Relaxed structures: Zr2InN

In Zr2InN, every In atom was replaced by Al, Cr or Ga. Each began in the structure of Zr2InN, and the atoms and the lattice relaxed within its symmetry.

Zr2InN (R-3m), relaxed in LDA (VASP):
{"group": "R-3m", "cell": {"a": 3.236, "c": 22.113}, "sites": [["In", "3a", 0, 0, 0], ["N", "3b", 0, 0, 0.5], ["Zr", "6c", 0, 0, 0.2227]]}

Zr2InN (R-3m), relaxed in OFR2 (VASP):
{"group": "R-3m", "cell": {"a": 3.266, "c": 22.355}, "sites": [["In", "3a", 0, 0, 0], ["N", "3b", 0, 0, 0.5], ["Zr", "6c", 0, 0, 0.2227]]}

Zr2InN (R-3m), relaxed in r2SCAN+rVV10 (our DFT code):
{"group": "R-3m", "cell": {"a": 3.272, "c": 22.411}, "sites": [["In", "3a", 0, 0, 0], ["N", "3b", 0, 0, 0.5], ["Zr", "6c", 0, 0, 0.2228]]}

Zr2AlN (R-3m), relaxed in LDA (VASP):
{"group": "R-3m", "cell": {"a": 3.194, "c": 21.501}, "sites": [["Al", "3a", 0, 0, 0], ["N", "3b", 0, 0, 0.5], ["Zr", "6c", 0, 0, 0.2255]]}

Zr2AlN (R-3m), relaxed in OFR2 (VASP):
{"group": "R-3m", "cell": {"a": 3.219, "c": 21.665}, "sites": [["Al", "3a", 0, 0, 0], ["N", "3b", 0, 0, 0.5], ["Zr", "6c", 0, 0, 0.2258]]}

Zr2CrN (R-3m), spin-polarized, relaxed in PBEsol (our DFT code):
{"group": "R-3m", "cell": {"a": 3.143, "c": 20.978}, "sites": [["Cr", "3a", 0, 0, 0], ["N", "3b", 0, 0, 0.5], ["Zr", "6c", 0, 0, 0.2304]]}

Zr2CrN (R-3m), spin-polarized, relaxed in LDA (VASP) (doubtful):
{"group": "R-3m", "cell": {"a": 3.145, "c": 20.04}, "sites": [["Cr", "3a", 0, 0, 0], ["N", "3b", 0, 0, 0.5], ["Zr", "6c", 0, 0, 0.2334]]}

Zr2CrN (R-3m), spin-polarized, relaxed in r2SCAN+rVV10 (our DFT code):
{"group": "R-3m", "cell": {"a": 3.216, "c": 22.28}, "sites": [["Cr", "3a", 0, 0, 0], ["N", "3b", 0, 0, 0.5], ["Zr", "6c", 0, 0, 0.2247]]}

Zr2CrN (R-3m), spin-polarized, relaxed in HSE06 (our DFT code):
{"group": "R-3m", "cell": {"a": 3.228, "c": 22.549}, "sites": [["Cr", "3a", 0, 0, 0], ["N", "3b", 0, 0, 0.5], ["Zr", "6c", 0, 0, 0.2227]]}

Zr2GaN (R-3m), relaxed in LDA (VASP):
{"group": "R-3m", "cell": {"a": 3.214, "c": 20.672}, "sites": [["Ga", "3a", 0, 0, 0], ["N", "3b", 0, 0, 0.5], ["Zr", "6c", 0, 0, 0.2274]]}

Zr2GaN (R-3m), relaxed in OFR2 (VASP):
{"group": "R-3m", "cell": {"a": 3.244, "c": 20.832}, "sites": [["Ga", "3a", 0, 0, 0], ["N", "3b", 0, 0, 0.5], ["Zr", "6c", 0, 0, 0.2276]]}

Zr2GaN (R-3m), relaxed in r2SCAN+rVV10 (our DFT code):
{"group": "R-3m", "cell": {"a": 3.253, "c": 20.866}, "sites": [["Ga", "3a", 0, 0, 0], ["N", "3b", 0, 0, 0.5], ["Zr", "6c", 0, 0, 0.2276]]}

Zr2AlN (R-3m), held on the lattice of Zr2InN, relaxed in r2SCAN (our DFT code):
{"group": "R-3m", "cell": {"a": 3.282, "c": 22.479}, "sites": [["Al", "3a", 0, 0, 0], ["N", "3b", 0, 0, 0.5], ["Zr", "6c", 0, 0, 0.2244]]}

Zr2AlN (R-3m), held on the lattice of Zr2InN, relaxed in PBEsol (our DFT code):
{"group": "R-3m", "cell": {"a": 3.254, "c": 22.303}, "sites": [["Al", "3a", 0, 0, 0], ["N", "3b", 0, 0, 0.5], ["Zr", "6c", 0, 0, 0.224]]}

Zr2AlN (R-3m), held on the lattice of Zr2InN, relaxed in LDA (VASP):
{"group": "R-3m", "cell": {"a": 3.236, "c": 22.112}, "sites": [["Al", "3a", 0, 0, 0], ["N", "3b", 0, 0, 0.5], ["Zr", "6c", 0, 0, 0.2242]]}

Zr2AlN (R-3m), held on the lattice of Zr2InN, relaxed in OFR2 (VASP):
{"group": "R-3m", "cell": {"a": 3.266, "c": 22.354}, "sites": [["Al", "3a", 0, 0, 0], ["N", "3b", 0, 0, 0.5], ["Zr", "6c", 0, 0, 0.2244]]}

Zr2AlN (R-3m), held on the lattice of Zr2InN, relaxed in r2SCAN+rVV10 (our DFT code):
{"group": "R-3m", "cell": {"a": 3.273, "c": 22.41}, "sites": [["Al", "3a", 0, 0, 0], ["N", "3b", 0, 0, 0.5], ["Zr", "6c", 0, 0, 0.2245]]}

Zr2AlN (R-3m), held on the lattice of Zr2InN, relaxed in HSE06 (our DFT code):
{"group": "R-3m", "cell": {"a": 3.269, "c": 22.432}, "sites": [["Al", "3a", 0, 0, 0], ["N", "3b", 0, 0, 0.5], ["Zr", "6c", 0, 0, 0.2239]]}
